Relaxed structures: TmAl2

One point defect at a time was put into TmAl2: Al vacancy; Tm vacancy. The perfect cell has 24 atoms. Its lattice was held, and the atoms relaxed.

TmAl2 (Fd-3m), spin-polarized, relaxed in PBEsol (our DFT code):
{"group": "Fd-3m", "origin": 2, "cell": {"a": 7.78}, "sites": [["Al", "16c", 0, 0, 0], ["Tm", "8b", 0.125, 0.125, 0.625]]}

TmAl2 (Fd-3m), spin-polarized, relaxed in SOGGA (VASP):
{"group": "Fd-3m", "origin": 2, "cell": {"a": 7.763}, "sites": [["Al", "16c", 0, 0, 0], ["Tm", "8b", 0.125, 0.125, 0.625]]}

TmAl2 (Fd-3m), spin-polarized, relaxed in r2SCAN (our DFT code):
{"group": "Fd-3m", "origin": 2, "cell": {"a": 7.805}, "sites": [["Al", "16c", 0, 0, 0], ["Tm", "8b", 0.125, 0.125, 0.625]]}

A neutral Tm vacancy in TmAl2 (Fd-3m), 24-atom cell, spin-polarized, relaxed in PBEsol (our DFT code):
{"group": "P-43m", "cell": {"a": 7.78}, "sites": [["Al", "4e", 0.1241, 0.1241, 0.8759], ["Al", "12i", 0.1205, 0.3726, 0.6274], ["Tm", "3d", 0, 0, 0.5], ["Tm", "4e", 0.2629, 0.2629, 0.2629]]}
